Crystal record: MnFe2PdNi2 (P4/mmm)

The starting structure is that of NiFe (P4/mmm), with 1/3 of the Fe replaced by Mn and 1/3 of the Ni replaced by Pd in one ordered arrangement.

Our DFT code relaxed the cell in r2SCAN, with our DFT code's soft PAW datasets, plane waves to 500 eV, Gaussian smearing of 0.1 eV. That geometry also served for the hybrid HSE06 (our DFT code). A copy was also relaxed with PBEsol (our DFT code).

Computing times, on virtual CPUs of a shared AMD EPYC server
Method | k-points | One run
r2SCAN (our DFT code) | 15×15×4 | 2.2 min on 1 CPU
r2SCAN (VASP) | 15×15×4 | not given
PBEsol (our DFT code) | 15×15×4 | 72 s on 1 CPU
r2SCAN+rVV10 (our DFT code) | 15×15×4 | 49 s on 1 CPU
HSE06 (our DFT code) | 14×14×4 | 49 s on 16 CPUs
PBEsol+DMFT (w2dynamics) | 14×14×4 | not given
One run is the wall time to compute the 6-atom cell from scratch, at fixed geometry with those k-points, plus any analysis of its bands, orbitals and charges, which differs between methods. DMFT's k-points and times are for primitive cells, which can have fewer atoms, and one run covers its bands and all the iterations of its loop.

r2SCAN tends to overstate a metal's moments. The formation energy's elemental references include antiferromagnetic fcc Mn. HSE06 tends to make a metal's bands too wide and its moments too large, so a GGA is often nearer to measurement. Bulk MnFe2PdNi2 was computed with parallel spins. At its relaxed geometry under PBEsol, the lower of two antiparallel starts ends within 15 meV per magnetic atom, so the true order is left open. The k-mesh alone can make changes of about 3% in the density of states, so its trend here is hardly resolved.

The crystal is tetragonal (P4/mmm). Its primitive cell in extended XYZ format, in Å:
6
Lattice="2.6851 0 0 0 2.6851 0 0 0 10.3404" pbc="T T T"
Mn 0 0 0
Fe 0 0 7.058
Fe 0 0 3.283
Ni 1.343 1.343 8.698
Ni 1.343 1.343 1.642
Pd 1.343 1.343 5.17

At 0 K, PBEsol finds no imaginary vibration at the zone centre.

Formation energy (eV/atom): r2SCAN gives −0.135, PBEsol gives 0.019
Spin moment per atom (μB): r2SCAN gives 1.95, HSE06 gives 2.06, PBEsol gives 1.76
Volume per atom (Å³): r2SCAN gives 12.43, PBEsol gives 11.90
Bulk modulus (GPa): PBEsol gives 183

It has no band gap in r2SCAN, and the states at the Fermi level are mainly Fe d and Ni d. It has none in HSE06 either. The machine-learned potential SevenNet-0 disagrees on the bulk modulus, giving 132 GPa. Dynamical mean-field theory (PBEsol+DMFT in w2dynamics; U = 6.6 eV and J = 0.82 eV on Fe d; U = 6 eV and J = 0.76 eV on Mn d; U = 8.5 eV and J = 0.93 eV on Ni d; U = 5.1 eV and J = 0.7 eV on Pd d) describes the paramagnet at 600 K. Such results depend on U and J. The paramagnet is a bad metal, in which d electrons of Mn and Fe scatter too strongly to form quasiparticles, so it has no mass enhancement. It has unscreened d moments of up to 3.5 μB.